Crystal record: TiSnSe4 (P2/c)

The starting structure is that of SnSe2 (P-3m1), with 1/2 of the Sn replaced by Ti in one ordered arrangement.

How was it computed?
Our DFT code relaxed the cell in r2SCAN+D3(BJ), with our DFT code's soft PAW datasets, plane waves to 500 eV, Gaussian smearing of 0.1 eV. A copy was also relaxed with rVV10 (our DFT code) and the machine-learned potential MACE-MPA-0+D3(BJ).

Computing times, on virtual CPUs of a shared AMD EPYC server
Method | k-points | One run
r2SCAN+D3(BJ) (our DFT code) | 5×4×5 | 89 s on 2 CPUs
r2SCAN+D3(BJ) (VASP) | 5×4×5 | not given
rVV10 (our DFT code) | 5×4×5 | 85 s on 1 CPU
r2SCAN+rVV10 (VASP) | 5×4×5 | not given
M08-HX (VASP) | 2×2×2 | not given
HSE06+D3(BJ) (our DFT code) | 2×2×2 | 91 s on 1 CPU
MACE-MPA-0+D3(BJ) | n/a | under 1 s on 1 CPU
One run is the wall time to compute the 12-atom cell from scratch, at fixed geometry with those k-points, plus any analysis of its bands, orbitals and charges, which differs between methods. Semilocal runs correct the energies, forces and stresses of HSE06+D3(BJ) (our DFT code) for a coarse k-mesh, and a single run's time leaves them out.

The density of states is a broadened average over interpolated bands, and can be 20% or more from the value at the Fermi level itself.

What does the calculation predict?
Formation energy (eV/atom): r2SCAN+D3(BJ) gives −0.815, rVV10 gives −0.643, MACE-MPA-0+D3(BJ) gives −0.730
Bulk modulus (GPa): rVV10 gives 36, MACE-MPA-0+D3(BJ) gives 32
Density of states within 0.4 eV of E_F (states/eV per atom): rVV10 gives 0.37
Shear modulus (GPa): rVV10 gives 16, MACE-MPA-0+D3(BJ) gives 17

What is known of its stability?
At 0 K, rVV10 finds no imaginary vibration at the zone centre.

Where are the atoms?
{"space_group": "P2/c (No. 13)", "abc_angstrom": [6.136, 7.494, 6.389], "angles": [90, 90.74, 90], "sites": [["Ti", "2e", 0, 0.3992, 0.25], ["Se", "4g", 0.2485, 0.1396, 0.092], ["Se", "4g", 0.251, 0.613, 0.0734], ["Sn", "2e", 0, 0.1207, 0.75]]}

Ti has 6 Se at 2.50 to 2.68 Å; Sn has 6 Se at 2.65 to 2.77 Å.